Relaxed structures: BiRuO3

The amount of Pd in BiRuO3 was varied, by putting it in place of one Ru atom in cells of 40 and 20 atoms. In each cell the atoms and the lattice relaxed.

Pd substituting for Ru in BiRuO3 (R3c), 12.5% Pd, relaxed in PBEsol (VASP):
{"group": "R3", "cell": {"a": 11.481, "c": 12.523}, "sites": [["Bi", "3a", 0, 0, 0.4826], ["Bi", "3a", 0, 0, 0.976], ["Bi", "9b", 0.0007, 0.5011, 0.9772], ["Bi", "9b", 0.0014, 0.5014, 0.4758], ["O", "9b", 0.0131, 0.8037, 0.9595], ["O", "9b", 0.0149, 0.7135, 0.4597], ["O", "9b", 0.0156, 0.2127, 0.4571], ["O", "9b", 0.0179, 0.3053, 0.9557], ["O", "9b", 0.0275, 0.1565, 0.1202], ["O", "9b", 0.0309, 0.881, 0.6254], ["O", "9b", 0.185, 0.048, 0.7906], ["O", "9b", 0.1902, 0.715, 0.9581], ["Pd", "3a", 0, 0, 0.2281], ["Ru", "3a", 0, 0, 0.7299], ["Ru", "9b", 0.0003, 0.499, 0.2272], ["Ru", "9b", 0.0009, 0.5001, 0.7266]]}

Pd substituting for Ru in BiRuO3 (R3c), 25% Pd, relaxed in PBEsol (VASP) (doubtful):
20
Lattice="-2.8705 -4.9719 0 2.8705 -4.9719 0 2.8705 -1.6573 8.4783" pbc="T T T"
Ru 0 -3.315 0.788
O 1.04 -8.754 1.591
O 1.32 -4.666 1.591
O 0.51 -1.495 1.591
Bi 0 -6.629 1.876
Ru 2.871 -4.972 2.86
O 1.555 -6.335 3.66
O -1.032 -5.43 3.66
O 2.348 -3.151 3.66
Bi 0 -3.315 3.973
Ru 0 -6.629 4.964
O 1.234 -7.975 5.754
O 3.958 -7.025 5.754
O 0.549 -4.887 5.754
Bi 2.871 -4.972 6.128
Pd 2.871 -8.286 7.127
O 2.324 -6.405 7.99
O 4.385 -4.729 7.99
O 1.903 -3.781 7.99
Bi 0 -6.629 8.235
